Relaxed structures: HfTaS3Se

One point defect at a time was put into HfTaS3Se: S vacancy (site 1 of 3); H interstitial. The perfect cell has 24 atoms. Its lattice was held, and the atoms relaxed.

A neutral S vacancy (site 1 of 3) in HfTaS3Se (P3m1), 24-atom cell, relaxed in PBE+D3(BJ):
{"group": "P3m1", "cell": {"a": 6.989, "c": 11.698}, "sites": [["Hf", "1c", "2/3", "1/3", 0.0056], ["Hf", "3d", 0.1667, 0.3334, 0.0032], ["S", "1a", 0, 0, 0.8737], ["S", "1b", "1/3", "2/3", 0.1319], ["S", "3d", 0.0029, 0.5015, 0.3673], ["S", "3d", 0.3314, 0.1657, 0.133], ["S", "3d", 0.5006, 0.0012, 0.8747], ["Se", "1b", "1/3", "2/3", 0.6262], ["Se", "3d", 0.3352, 0.1676, 0.6333], ["Ta", "1c", "2/3", "1/3", 0.4886], ["Ta", "3d", 0.1618, 0.3236, 0.4907]]}

A neutral H interstitial in HfTaS3Se (P3m1), 24-atom cell, relaxed in PBE+D3(BJ):
{"group": "P3m1", "cell": {"a": 6.989, "c": 11.698}, "sites": [["H", "1b", "1/3", "2/3", 0.2852], ["Hf", "1a", 0, 0, 0.0113], ["Hf", "3d", 0.5002, 0.0004, 0.0097], ["S", "1b", "1/3", "2/3", 0.4017], ["S", "1b", "1/3", "2/3", 0.8811], ["S", "1c", "2/3", "1/3", 0.139], ["S", "3d", 0.1669, 0.3337, 0.1394], ["S", "3d", 0.3263, 0.1632, 0.3708], ["S", "3d", 0.3317, 0.1658, 0.8815], ["Se", "1c", "2/3", "1/3", 0.6604], ["Se", "3d", 0.1691, 0.3382, 0.6349], ["Ta", "1a", 0, 0, 0.5041], ["Ta", "3d", 0.5241, 0.0482, 0.4998]]}
